Trigonal Ag3SeO3F3 from first principles

The starting structure is a calculated one from the Open Quantum Materials Database.

Method
We optimised the atoms and lattice with plane-wave r2SCAN in our DFT code, keeping the symmetry. For comparison we relaxed it with PBEsol (our DFT code) and the machine-learned potential SevenNet-0.

Computing times, on virtual CPUs of a shared AMD EPYC server
Method | k-points | One run
r2SCAN (our DFT code) | 8×8×8 | 2.1 min on 1 CPU
r2SCAN (VASP) | 8×8×8 | not given
PBEsol (our DFT code) | 8×8×8 | 75 s on 1 CPU
TASK (VASP) | 8×8×8 | not given
r2SCAN+rVV10 (our DFT code) | 8×8×8 | 82 s on 1 CPU
HSE06 (VASP) | 4×4×4 | not given
SevenNet-0 | n/a | under 1 s on 1 CPU
One run is the wall time to compute the 10-atom cell from scratch, at fixed geometry with those k-points, plus any analysis of its bands, orbitals and charges, which differs between methods.

A machine-learned potential finds that this structure, once disturbed, distorts and gains at least 29 meV per atom. The density of states is a broadened average over interpolated bands, and can be 20% or more from the value at the Fermi level itself.

Properties
Formation energy (eV/atom): r2SCAN gives −0.845, PBEsol gives −0.734, SevenNet-0 gives −0.792
Volume per atom (Å³): r2SCAN gives 14.29, PBEsol gives 13.96, SevenNet-0 gives 14.97
Density of states at E_F (states/eV per atom): r2SCAN gives 0.82, PBEsol gives 0.84
Highest phonon at Γ (cm⁻¹): PBEsol gives 627, SevenNet-0 gives 586

It has no band gap in r2SCAN, and the states at the Fermi level are mainly Ag d and O p. The hybrid HSE06 in our DFT code has no result, as its relaxation didn't settle in 14 steps.

Stability
At 0 K, PBEsol finds it unstable, with imaginary vibration at the zone centre (down to 107i cm⁻¹).

Structure
Trigonal, R3 (No. 146, hexagonal axes), with a = 5.430 Å, c = 16.795 Å
O 9b (0.3034, 0.0274, 0.2077)
F 9b (0.3269, 0.3401, 0.0413)
Se 3a (0, 0, 0.2484)
Ag 3a (0, 0, 0.9660), 3a (0, 0, 0.7822), 3a (0, 0, 0.4657)